Relaxed structures: RuNi6Al7

The amount of Fe in RuNi6Al7 was varied, by putting it in place of one Ni atom (site 1 of 3) in cells of 28 and 14 atoms. In each cell the atoms and the lattice relaxed.

RuNi6Al7 (P4/mmm), relaxed in PBE (our DFT code):
{"group": "P4/mmm", "cell": {"a": 2.95, "c": 19.883}, "sites": [["Al", "1c", 0.5, 0.5, 0], ["Al", "2h", 0.5, 0.5, 0.1418], ["Al", "2h", 0.5, 0.5, 0.2832], ["Al", "2h", 0.5, 0.5, 0.4266], ["Ni", "2g", 0, 0, 0.0713], ["Ni", "2g", 0, 0, 0.2133], ["Ni", "2g", 0, 0, 0.3528], ["Ru", "1b", 0, 0, 0.5]]}

RuNi6Al7 (P4/mmm), relaxed in revPBE (SIESTA):
{"group": "P4/mmm", "cell": {"a": 2.958, "c": 20.09}, "sites": [["Al", "1c", 0.5, 0.5, 0], ["Al", "2h", 0.5, 0.5, 0.142], ["Al", "2h", 0.5, 0.5, 0.2835], ["Al", "2h", 0.5, 0.5, 0.4266], ["Ni", "2g", 0, 0, 0.0711], ["Ni", "2g", 0, 0, 0.2133], ["Ni", "2g", 0, 0, 0.3534], ["Ru", "1b", 0, 0, 0.5]]}

Fe substituting for Ni (site 1 of 3) in RuNi6Al7 (P4/mmm), 8.33% Fe, spin-polarized, relaxed in PBE (our DFT code):
28
Lattice="-2.9393 2.9393 0 -2.9393 -2.9393 0 2.9393 0 20.0047" pbc="T T T"
Ni -2.939 0 1.402
Ni 0 0 1.436
Al -1.47 -1.47 2.835
Al -1.47 1.47 2.835
Ni -2.939 0 4.243
Ni 0 0 4.272
Al -1.47 -1.47 5.668
Al -1.47 1.47 5.668
Ni -2.939 0 7.067
Ni 0 0 7.078
Al -1.47 -1.47 8.537
Al -1.47 1.47 8.537
Ru -2.939 0 10.012
Ru 0 0 10.015
Al -1.47 -1.47 11.479
Al -1.47 1.47 11.479
Ni -2.939 0 12.94
Ni 0 0 12.962
Al -1.47 -1.47 14.336
Al -1.47 1.47 14.336
Ni -2.939 0 15.714
Ni 0 0 15.745
Al -1.47 -1.47 17.177
Al -1.47 1.47 17.177
Ni -2.939 0 18.574
Fe 0 0 18.57
Al -1.47 -1.47 19.987
Al -1.47 1.47 19.987

Fe substituting for Ni (site 1 of 3) in RuNi6Al7 (P4/mmm), 16.7% Fe, relaxed in PBE (our DFT code):
14
Lattice="2.9505 0 0 0 2.9505 0 0 0 19.7834" pbc="T T T"
Ni 0 0 1.404
Al 1.475 1.475 2.792
Ni 0 0 4.19
Al 1.475 1.475 5.595
Ni 0 0 6.979
Al 1.475 1.475 8.44
Ru 0 0 9.908
Al 1.475 1.475 11.36
Ni 0 0 12.828
Al 1.475 1.475 14.191
Ni 0 0 15.563
Al 1.475 1.475 17.031
Fe 0 0 18.37
Al 1.475 1.475 19.725

Fe substituting for Ni (site 1 of 3) in RuNi6Al7 (P4/mmm), 16.7% Fe, relaxed in revPBE (SIESTA):
14
Lattice="2.9588 0 0 0 2.9588 0 0 0 19.9853" pbc="T T T"
Ni 0 0 1.41
Al 1.479 1.479 2.821
Ni 0 0 4.235
Al 1.479 1.479 5.657
Ni 0 0 7.063
Al 1.479 1.479 8.532
Ru 0 0 10.01
Al 1.479 1.479 11.476
Ni 0 0 12.952
Al 1.479 1.479 14.333
Ni 0 0 15.723
Al 1.479 1.479 17.194
Fe 0 0 18.554
Al 1.479 1.479 19.929
